Crystal record: Ba2Zn7Cd (P-4m2)

This crystal was modelled from Ba2Zn7Al (P-4m2) by replacing Al by Cd.

How was it computed?
r2SCAN: meta-GGA DFT (VASP), gave the structure
PBEsol: plane-wave DFT (VASP), relaxed for itself
PET-OMat-S: machine-learned potential, relaxed for itself

Computing times, on virtual CPUs of a shared Intel Xeon server
Method | k-points | One run
r2SCAN (VASP) | 7×7×3 | not given
r2SCAN (GPAW) | 7×7×3 | 10 min on 8 CPUs
PBEsol (VASP) | 7×7×3 | not given
PET-OMat-S | n/a | under 1 s on 1 CPU
One run is the wall time to compute the 10-atom cell from scratch, at fixed geometry with those k-points, plus any analysis of its bands, orbitals and charges, which differs between methods.

The density of states is a broadened average over interpolated bands, and can be 20% or more from the value at the Fermi level itself.

Where are the atoms?
The crystal is tetragonal, P-4m2 (No. 115), with a = 4.533 Å, c = 11.072 Å. Its sites are Cd 1d (0, 0, 1/2); Zn 1a (0, 0, 0), 1b (1/2, 1/2, 0), 1c (1/2, 1/2, 1/2), 2g (1/2, 0, 0.3636), 2g (1/2, 0, 0.1143); Ba 2g (0, 1/2, 0.2410).

What does the calculation predict?
Formation energy (eV/atom): r2SCAN gives −0.195, PBEsol gives −0.164, PET-OMat-S gives −0.195
Volume per atom (Å³): r2SCAN gives 22.75, PBEsol gives 21.89, PET-OMat-S gives 23.59
Bulk modulus (GPa): PET-OMat-S gives 38
Density of states at E_F (states/eV per atom): r2SCAN gives 0.67, PBEsol gives 0.72

It has no band gap in r2SCAN, and the states at the Fermi level are mainly Zn p.

What is known of its stability?
At 0 K, PET-OMat-S finds no imaginary vibration in a supercell of 40 atoms.